Relaxed structures: GeSi7C2

One point defect at a time was put into GeSi7C2: C vacancy (next to 3 Ge and 1 Si); Si vacancy (site 2 of 7); C interstitial. The perfect cell has 30 atoms. Its lattice was held, and the atoms relaxed.

A neutral C vacancy (next to 3 Ge and 1 Si) in GeSi7C2 (R3m), 30-atom cell, relaxed in r2SCAN (VASP):
29
Lattice="-5.3599 -3.0945 0 0 -6.1891 0 1.7866 1.0315 14.8268" pbc="T T T"
Ge -3.576 -4.252 0.882
Ge -0.11 -4.065 0.882
Ge -1.679 -0.969 0.882
C -1.789 -5.158 1.42
C -0.001 -2.064 1.42
Si -3.577 -2.065 2.275
Si -1.788 -5.158 3.303
Si -0.001 -2.064 3.303
Si -3.574 -6.427 4.083
Si -1.993 -2.976 4.083
Si 0.207 0.12 4.079
Si -3.573 -6.227 6.448
Si -1.819 -3.075 6.448
Si 0.038 0.022 6.445
Si -3.572 -4.146 7.404
Si -0.017 -4.115 7.404
Si -1.765 -1.019 7.396
Si -3.573 -4.137 9.777
Si -0.009 -4.12 9.777
Si -1.776 -1.025 9.768
Si -1.786 -5.16 10.727
Si -3.57 -2.061 10.7
Si -0.002 -2.061 10.727
Si -1.787 -5.173 13.105
Si -3.56 -2.055 13.096
Si -0.014 -2.056 13.105
C -3.561 -6.197 13.672
C -1.787 -3.08 13.672
C -0.012 -0.007 13.672

A neutral C vacancy (next to 3 Ge and 1 Si) in GeSi7C2 (R3m), 30-atom cell, relaxed in PBEsol (Quantum ESPRESSO):
29
Lattice="-5.3136 -3.0678 0 0 -6.1356 0 1.7712 1.0226 14.8919" pbc="T T T"
Ge -3.609 -4.285 0.834
Ge -0.202 -4.051 0.834
Ge -1.696 -0.979 0.913
C -1.842 -5.127 1.453
C -0.048 -2.099 1.453
Si -3.679 -2.124 1.976
Si -1.798 -5.025 3.357
Si 0.063 -2.112 3.357
Si 0.323 0.186 3.984
Si -3.406 -6.547 4.194
Si -2.06 -2.744 4.194
Si 0.126 0.073 6.393
Si -3.462 -6.092 6.512
Si -1.693 -3.021 6.512
Si -1.651 -0.953 7.438
Si 0.082 -4.067 7.478
Si -3.481 -4.031 7.478
Si -3.548 -4.094 9.834
Si -0.006 -4.093 9.834
Si -1.755 -1.013 9.795
Si -1.777 -5.127 10.801
Si -3.532 -2.039 10.785
Si -0.015 -2.043 10.801
Si -1.818 -5.146 13.17
Si -3.579 -2.066 13.167
Si -0.052 -2.069 13.17
C -3.606 -6.156 13.706
C -1.821 -3.113 13.706
C -0.051 -0.03 13.753

A neutral Si vacancy (site 2 of 7) in GeSi7C2 (R3m), 30-atom cell, relaxed in r2SCAN (VASP):
29
Lattice="-5.3599 -3.0945 0 0 -6.1891 0 1.7866 1.0315 14.8268" pbc="T T T"
Ge -1.79 -7.216 0.686
Ge -3.559 -4.118 0.702
Ge 0.003 -4.131 0.686
C -3.568 -8.248 1.338
C -1.781 -5.155 1.338
C -0.005 -2.066 1.326
Si -1.786 -5.155 3.232
Si -3.571 -2.064 3.232
Si -0.014 -2.071 3.222
Si -3.581 -6.184 4.208
Si -1.796 -3.1 4.243
Si 0.001 -0.009 4.208
Si -3.604 -6.093 6.545
Si 0.068 -0.075 6.545
Si -1.905 -3.163 6.605
Si -1.817 -7.215 7.438
Si -0.011 -4.155 7.438
Si -3.626 -4.156 7.785
Si -1.81 -7.125 9.798
Si 0.071 -4.194 9.798
Si 0.259 -1.913 10.547
Si -2.115 -4.814 10.602
Si -3.44 -2.519 10.602
Si -1.802 -5.119 12.944
Si -3.547 -2.096 12.944
Si 0.031 -2.045 12.928
C -3.563 -6.184 13.516
C 0.009 -6.183 13.516
C -1.776 -3.088 13.547

A neutral Si vacancy (site 2 of 7) in GeSi7C2 (R3m), 30-atom cell, relaxed in PBEsol (Quantum ESPRESSO):
29
Lattice="-5.3136 -3.0678 0 0 -6.1356 0 1.7712 1.0226 14.8919" pbc="T T T"
Ge -1.78 -7.153 0.67
Ge -3.533 -4.085 0.675
Ge 0 -4.101 0.67
C -3.543 -8.175 1.324
C -1.766 -5.116 1.324
C -0.005 -2.048 1.307
Si -3.542 -8.176 3.218
Si -1.767 -5.115 3.218
Si -0.003 -2.047 3.204
Si -3.545 -6.123 4.255
Si -1.777 -3.071 4.255
Si 0.01 -0.009 4.255
Si -3.545 -5.968 6.607
Si -1.913 -3.15 6.608
Si 0.144 -0.085 6.607
Si -1.773 -7.157 7.493
Si 0.001 -4.093 7.493
Si -3.541 -4.09 7.994
Si -1.774 -7.152 9.866
Si 0.004 -4.096 9.866
Si -2.167 -4.876 10.616
Si -3.535 -2.506 10.616
Si 0.387 -1.822 10.614
Si -1.797 -5.098 12.979
Si -3.542 -2.075 12.979
Si 0.024 -2.031 12.979
C -3.543 -6.142 13.57
C -0.006 -6.132 13.57
C -1.766 -3.065 13.574

A neutral C interstitial in GeSi7C2 (R3m), 30-atom cell, relaxed in r2SCAN (VASP):
31
Lattice="-5.3599 -3.0945 0 0 -6.1891 0 1.7866 1.0315 14.8268" pbc="T T T"
Ge -1.779 -7.177 0.69
Ge -3.588 -4.075 0.678
Ge -0.01 -4.067 0.682
C -3.593 -8.205 1.264
C -1.79 -5.107 1.27
C -0.006 -1.999 1.281
Si -3.608 -8.226 3.146
Si -1.788 -5.106 3.153
Si 0.003 -1.976 3.16
Si -3.582 -6.157 4.019
Si -1.783 -3.028 4.022
Si -0.029 -6.122 4.133
Si -3.772 -5.883 6.277
Si -2.11 -3.001 6.282
Si 0.108 -0.015 6.463
C -3.643 -4.039 6.704
Si -1.936 -7.034 7.312
Si -0.191 -4.017 7.307
Si -2.631 -4.622 8.164
Si -1.808 -7.144 9.67
Si -0.036 -4.069 9.664
Si -3.582 -4.069 10.144
Si -3.592 -8.094 10.672
Si -0.099 -2.052 10.672
Si -1.716 -5.148 10.769
Si -3.578 -8.175 12.995
Si -1.742 -5.134 13.045
Si -0.026 -2.025 12.993
C -3.575 -6.133 13.534
C -1.787 -3.05 13.532
C 0.009 -6.148 13.55

A neutral C interstitial in GeSi7C2 (R3m), 30-atom cell, relaxed in PBEsol (Quantum ESPRESSO):
31
Lattice="-5.3136 -3.0678 0 0 -6.1356 0 1.7712 1.0226 14.8919" pbc="T T T"
Ge -1.762 -7.117 0.687
Ge -3.555 -4.042 0.673
Ge -0.006 -4.027 0.678
C -3.559 -8.135 1.253
C -1.771 -5.065 1.253
C -0.001 -1.982 1.278
Si -3.568 -8.17 3.135
Si -1.755 -5.075 3.134
Si 0.025 -1.96 3.156
Si -3.53 -6.118 4.047
Si -1.749 -3.013 4.039
Si -0.02 -6.073 4.173
Si -3.729 -5.833 6.303
Si -2.092 -2.991 6.295
Si 0.112 -0.018 6.505
C -3.604 -4.011 6.76
Si -1.921 -6.997 7.329
Si -0.181 -3.974 7.331
Si -2.597 -4.587 8.249
Si -1.813 -7.069 9.678
Si -0.053 -4.022 9.681
Si -3.581 -4.015 10.216
Si -3.578 -7.986 10.744
Si -0.142 -2.032 10.741
Si -1.707 -5.099 10.83
Si -3.551 -8.102 13.065
Si -1.734 -5.086 13.114
Si -0.029 -2.003 13.061
C -3.546 -6.072 13.595
C 0.01 -6.096 13.61
C -1.779 -3.024 13.592
